Relaxed structures: Sc5Al2N7

In Sc5Al2N7, every N atom was replaced by P, As or Sb. Each began in the structure of Sc5Al2N7, and the atoms and the lattice relaxed within its symmetry.

Sc5Al2N7 (C2/m), relaxed in r2SCAN (VASP):
{"group": "C2/m", "cell": {"a": 9.861, "b": 4.428, "c": 6.886, "beta": 97.45}, "sites": [["Al", "4i", 0.2178, 0.5, 0.1403], ["N", "2b", 0, 0.5, 0], ["N", "4i", 0.0776, 0, 0.7159], ["N", "4i", 0.1466, 0.5, 0.4134], ["N", "4i", 0.2181, 0, 0.1278], ["Sc", "2a", 0, 0, 0], ["Sc", "4i", 0.0729, 0.5, 0.7192], ["Sc", "4i", 0.144, 0, 0.4227]]}

Sc5Al2N7 (C2/m), relaxed in PBEsol (VASP):
{"group": "C2/m", "cell": {"a": 9.805, "b": 4.399, "c": 6.854, "beta": 97.48}, "sites": [["Al", "4i", 0.2167, 0.5, 0.1404], ["N", "2b", 0, 0.5, 0], ["N", "4i", 0.0767, 0, 0.7156], ["N", "4i", 0.1461, 0.5, 0.4156], ["N", "4i", 0.2177, 0, 0.129], ["Sc", "2a", 0, 0, 0], ["Sc", "4i", 0.073, 0.5, 0.7181], ["Sc", "4i", 0.1436, 0, 0.4228]]}

Sc5Al2N7 (C2/m), relaxed in PBE (CP2K):
{"group": "C2/m", "cell": {"a": 9.889, "b": 4.438, "c": 6.905, "beta": 97.43}, "sites": [["Al", "4i", 0.2174, 0.5, 0.1406], ["N", "2b", 0, 0.5, 0], ["N", "4i", 0.0766, 0, 0.7157], ["N", "4i", 0.1463, 0.5, 0.4151], ["N", "4i", 0.2179, 0, 0.1288], ["Sc", "2a", 0, 0, 0], ["Sc", "4i", 0.0728, 0.5, 0.719], ["Sc", "4i", 0.1439, 0, 0.4231]]}

Sc5Al2P7 (C2/m), relaxed in PBEsol (VASP):
{"group": "C2/m", "cell": {"a": 11.67, "b": 5.211, "c": 8.19, "beta": 97.51}, "sites": [["Al", "4i", 0.2126, 0.5, 0.1432], ["P", "2b", 0, 0.5, 0], ["P", "4i", 0.0767, 0, 0.7151], ["P", "4i", 0.1462, 0.5, 0.4206], ["P", "4i", 0.2183, 0, 0.1305], ["Sc", "2a", 0, 0, 0], ["Sc", "4i", 0.0712, 0.5, 0.7113], ["Sc", "4i", 0.1413, 0, 0.4216]]}

Sc5Al2P7 (C2/m), relaxed in PBE (CP2K):
{"group": "C2/m", "cell": {"a": 11.801, "b": 5.27, "c": 8.272, "beta": 97.49}, "sites": [["Al", "4i", 0.2132, 0.5, 0.143], ["P", "2b", 0, 0.5, 0], ["P", "4i", 0.0766, 0, 0.7149], ["P", "4i", 0.1461, 0.5, 0.4196], ["P", "4i", 0.2182, 0, 0.1303], ["Sc", "2a", 0, 0, 0], ["Sc", "4i", 0.0714, 0.5, 0.7118], ["Sc", "4i", 0.1414, 0, 0.4218]]}

Sc5Al2As7 (C2/m), relaxed in PBEsol (VASP):
{"group": "C2/m", "cell": {"a": 12.073, "b": 5.381, "c": 8.482, "beta": 97.64}, "sites": [["Al", "4i", 0.2125, 0.5, 0.1427], ["As", "2b", 0, 0.5, 0], ["As", "4i", 0.0765, 0, 0.7154], ["As", "4i", 0.1463, 0.5, 0.4216], ["As", "4i", 0.2181, 0, 0.1326], ["Sc", "2a", 0, 0, 0], ["Sc", "4i", 0.0705, 0.5, 0.7107], ["Sc", "4i", 0.1408, 0, 0.4232]]}

Sc5Al2As7 (C2/m), relaxed in PBE (CP2K):
{"group": "C2/m", "cell": {"a": 12.236, "b": 5.453, "c": 8.596, "beta": 97.65}, "sites": [["Al", "4i", 0.2129, 0.5, 0.1423], ["As", "2b", 0, 0.5, 0], ["As", "4i", 0.0765, 0, 0.7155], ["As", "4i", 0.1462, 0.5, 0.421], ["As", "4i", 0.2179, 0, 0.1326], ["Sc", "2a", 0, 0, 0], ["Sc", "4i", 0.0706, 0.5, 0.7111], ["Sc", "4i", 0.1409, 0, 0.4236]]}

Sc5Al2Sb7 (C2/m), relaxed in PBEsol (VASP):
{"group": "C2/m", "cell": {"a": 13.017, "b": 5.76, "c": 9.195, "beta": 98.14}, "sites": [["Al", "4i", 0.2124, 0.5, 0.1313], ["Sb", "2b", 0, 0.5, 0], ["Sb", "4i", 0.0776, 0, 0.7201], ["Sb", "4i", 0.1483, 0.5, 0.4215], ["Sb", "4i", 0.2162, 0, 0.1445], ["Sc", "2a", 0, 0, 0], ["Sc", "4i", 0.0681, 0.5, 0.7071], ["Sc", "4i", 0.1379, 0, 0.4295]]}

Sc5Al2Sb7 (C2/m), relaxed in PBE (CP2K):
{"group": "C2/m", "cell": {"a": 13.229, "b": 5.845, "c": 9.338, "beta": 98.2}, "sites": [["Al", "4i", 0.2132, 0.5, 0.131], ["Sb", "2b", 0, 0.5, 0], ["Sb", "4i", 0.0764, 0, 0.7194], ["Sb", "4i", 0.1472, 0.5, 0.422], ["Sb", "4i", 0.2156, 0, 0.1445], ["Sc", "2a", 0, 0, 0], ["Sc", "4i", 0.0686, 0.5, 0.7083], ["Sc", "4i", 0.139, 0, 0.4305]]}
